Relaxed structures: Pt2Ge3Se5

Hydrostatic pressure was applied to Pt2Ge3Se5. The atoms and the lattice relaxed at each pressure.

Pt2Ge3Se5 (R-3m), unstable to distortion according to a learned potential, relaxed in HSE06:
{"group": "R-3m", "cell": {"a": 3.863, "c": 45.731}, "sites": [["Ge", "3a", 0, 0, 0], ["Ge", "6c", 0, 0, 0.2026], ["Pt", "6c", 0, 0, 0.3989], ["Se", "3b", 0, 0, 0.5], ["Se", "6c", 0, 0, 0.095], ["Se", "6c", 0, 0, 0.2977]]}

Pt2Ge3Se5 (R-3m), at 3 GPa, relaxed in r2SCAN:
{"group": "R-3m", "cell": {"a": 3.828, "c": 45.51}, "sites": [["Ge", "3a", 0, 0, 0], ["Ge", "6c", 0, 0, 0.2022], ["Pt", "6c", 0, 0, 0.3991], ["Se", "3b", 0, 0, 0.5], ["Se", "6c", 0, 0, 0.0959], ["Se", "6c", 0, 0, 0.2981]]}

Pt2Ge3Se5 (R-3m), at 3 GPa, relaxed in PBEsol:
{"group": "R-3m", "cell": {"a": 3.819, "c": 44.735}, "sites": [["Ge", "3a", 0, 0, 0], ["Ge", "6c", 0, 0, 0.2023], ["Pt", "6c", 0, 0, 0.3991], ["Se", "3b", 0, 0, 0.5], ["Se", "6c", 0, 0, 0.0954], ["Se", "6c", 0, 0, 0.2978]]}

Pt2Ge3Se5 (R-3m), at 3 GPa, relaxed in HSE06:
{"group": "R-3m", "cell": {"a": 3.827, "c": 45.098}, "sites": [["Ge", "3a", 0, 0, 0], ["Ge", "6c", 0, 0, 0.2024], ["Pt", "6c", 0, 0, 0.3991], ["Se", "3b", 0, 0, 0.5], ["Se", "6c", 0, 0, 0.0956], ["Se", "6c", 0, 0, 0.298]]}

Pt2Ge3Se5 (R-3m), at 6 GPa, relaxed in r2SCAN:
{"group": "R-3m", "cell": {"a": 3.796, "c": 44.989}, "sites": [["Ge", "3a", 0, 0, 0], ["Ge", "6c", 0, 0, 0.2021], ["Pt", "6c", 0, 0, 0.3992], ["Se", "3b", 0, 0, 0.5], ["Se", "6c", 0, 0, 0.0964], ["Se", "6c", 0, 0, 0.2984]]}

Pt2Ge3Se5 (R-3m), at 6 GPa, relaxed in PBEsol:
{"group": "R-3m", "cell": {"a": 3.791, "c": 44.151}, "sites": [["Ge", "3a", 0, 0, 0], ["Ge", "6c", 0, 0, 0.2022], ["Pt", "6c", 0, 0, 0.3992], ["Se", "3b", 0, 0, 0.5], ["Se", "6c", 0, 0, 0.0959], ["Se", "6c", 0, 0, 0.298]]}

Pt2Ge3Se5 (R-3m), at 6 GPa, relaxed in HSE06:
{"group": "R-3m", "cell": {"a": 3.796, "c": 44.549}, "sites": [["Ge", "3a", 0, 0, 0], ["Ge", "6c", 0, 0, 0.2023], ["Pt", "6c", 0, 0, 0.3992], ["Se", "3b", 0, 0, 0.5], ["Se", "6c", 0, 0, 0.0961], ["Se", "6c", 0, 0, 0.2983]]}

Pt2Ge3Se5 (R-3m), at 12 GPa, relaxed in r2SCAN:
{"group": "R-3m", "cell": {"a": 3.743, "c": 44.069}, "sites": [["Ge", "3a", 0, 0, 0], ["Ge", "6c", 0, 0, 0.2019], ["Pt", "6c", 0, 0, 0.3994], ["Se", "3b", 0, 0, 0.5], ["Se", "6c", 0, 0, 0.0971], ["Se", "6c", 0, 0, 0.2988]]}

Pt2Ge3Se5 (R-3m), at 12 GPa, relaxed in PBEsol:
{"group": "R-3m", "cell": {"a": 3.75, "c": 43.025}, "sites": [["Ge", "3a", 0, 0, 0], ["Ge", "6c", 0, 0, 0.2019], ["Pt", "6c", 0, 0, 0.3995], ["Se", "3b", 0, 0, 0.5], ["Se", "6c", 0, 0, 0.0967], ["Se", "6c", 0, 0, 0.2984]]}

Pt2Ge3Se5 (R-3m), at 12 GPa, relaxed in HSE06:
{"group": "R-3m", "cell": {"a": 3.746, "c": 43.571}, "sites": [["Ge", "3a", 0, 0, 0], ["Ge", "6c", 0, 0, 0.202], ["Pt", "6c", 0, 0, 0.3995], ["Se", "3b", 0, 0, 0.5], ["Se", "6c", 0, 0, 0.097], ["Se", "6c", 0, 0, 0.2987]]}
